Relaxed structures: Pd6AuIn2

In Pd6AuIn2, every Au atom was replaced by Co, Ni or Cu. Each began in the structure of Pd6AuIn2, and the atoms and the lattice relaxed within its symmetry.

Pd6AuIn2 (C2/m), unstable to distortion according to a learned potential, relaxed in r2SCAN (VASP):
{"group": "C2/m", "cell": {"a": 7.607, "b": 4.661, "c": 8.32, "beta": 95.29}, "sites": [["Au", "2a", 0, 0, 0], ["In", "4i", 0.1615, 0.5, 0.7702], ["Pd", "4i", 0.0039, 0, 0.3335], ["Pd", "4i", 0.1691, 0.5, 0.1102], ["Pd", "4i", 0.1694, 0.5, 0.4475]]}

Pd6NiIn2 (C2/m), unstable to distortion according to a learned potential, relaxed in r2SCAN (VASP):
{"group": "C2/m", "cell": {"a": 7.45, "b": 4.612, "c": 8.204, "beta": 95.97}, "sites": [["In", "4i", 0.1639, 0.5, 0.7753], ["Ni", "2a", 0, 0, 0], ["Pd", "4i", 0.003, 0, 0.3253], ["Pd", "4i", 0.1691, 0.5, 0.4456], ["Pd", "4i", 0.1702, 0.5, 0.1009]]}

Pd6CuIn2 (C2/m), unstable to distortion according to a learned potential, relaxed in r2SCAN (VASP):
{"group": "C2/m", "cell": {"a": 7.597, "b": 4.539, "c": 8.193, "beta": 92.83}, "sites": [["Cu", "2a", 0, 0, 0], ["In", "4i", 0.1627, 0.5, 0.771], ["Pd", "4i", 0.0033, 0, 0.3234], ["Pd", "4i", 0.1689, 0.5, 0.444], ["Pd", "4i", 0.1697, 0.5, 0.0996]]}

Pd6CoIn2 (C2/m), held on the lattice of Pd6AuIn2, spin-polarized, relaxed in PBEsol (VASP):
{"group": "C2/m", "cell": {"a": 7.528, "b": 4.626, "c": 8.249, "beta": 95.55}, "sites": [["Co", "2a", 0, 0, 0], ["In", "4i", 0.1642, 0.5, 0.7701], ["Pd", "4i", 0.0019, 0, 0.3248], ["Pd", "4i", 0.1693, 0.5, 0.4431], ["Pd", "4i", 0.1699, 0.5, 0.0971]]}

Pd6CoIn2 (C2/m), held on the lattice of Pd6AuIn2, spin-polarized, relaxed in r2SCAN (VASP):
{"group": "C2/m", "cell": {"a": 7.608, "b": 4.66, "c": 8.32, "beta": 95.26}, "sites": [["Co", "2a", 0, 0, 0], ["In", "4i", 0.1582, 0.5, 0.7673], ["Pd", "4i", 0.0071, 0, 0.3226], ["Pd", "4i", 0.1715, 0.5, 0.4421], ["Pd", "4i", 0.1727, 0.5, 0.0972]]}
